Monoclinic Al4As2PSb from first principles

Al4As2PSb was built from Al4As3Sb (Cm; itself made from AlAs by substitution) by replacing 33.3% of the As by P in an ordered pattern.

Method
We optimised the atoms and lattice with plane-wave PBE in VASP, keeping the symmetry. We then ran the hybrid PBEsol0 (PySCF) on the result. For comparison we relaxed it with the machine-learned potential PET-OMat-S.

Computing times, on virtual CPUs of a shared server
Method | k-points | One run
PBE (VASP) | 6×6×4 | not given
LAK (VASP) | 6×6×4 | not given
PBEsol0 (PySCF) | 4×4×2 | 79 min on 1 CPU
PET-OMat-S | n/a | under 1 s on 1 CPU
One run is the wall time to compute the 8-atom cell from scratch, at fixed geometry with those k-points, plus any analysis of its bands, orbitals and charges, which differs between methods.

The formation energy's elemental references include orthorhombic P.

Structure
data_Al4As2PSb
_symmetry_space_group_name_H-M 'Cm'
_symmetry_Int_Tables_number 8
_cell_length_a 13.596
_cell_length_b 4.101
_cell_length_c 7.101
_cell_angle_alpha 90
_cell_angle_beta 100.04
_cell_angle_gamma 90
loop_
_atom_site_label
_atom_site_fract_x
_atom_site_fract_y
_atom_site_fract_z
Al1 0.0131 0 0.0126
Al2 0.4989 0 0.4932
Al3 0.2452 0 0.731
Al4 0.7425 0 0.2629
P1 0.564 0 0.194
As1 0.06 0 0.6827
As2 0.3118 0 0.4323
Sb1 0.8145 0 0.9414

Properties
Property | PBE | PBEsol0 | PET-OMat-S
Band gap (eV) | 0.94 | 2.11 | n/a
Formation energy (eV/atom) | −0.404 | n/a | −0.399
Volume per atom (Å³) | 24.37 | n/a | 24.37
Bulk modulus (GPa) | 65 | n/a | 64
Harmonic-mean hole mass (m_e) | 0.23 | n/a | n/a
Shear modulus (GPa) | 38 | n/a | 37

In PBE the gap is nearly direct; the valence edge is mainly Sb p and As p. The tight-binding model GFN1-xTB disagrees on the volume per atom, giving 22.32 Å³.

Stability
At 0 K, PBE finds no imaginary vibration at the zone centre. Its PBE energy of mixing from Al4As3Sb and Al4P3Sb in the Cm structure is +6 meV/atom.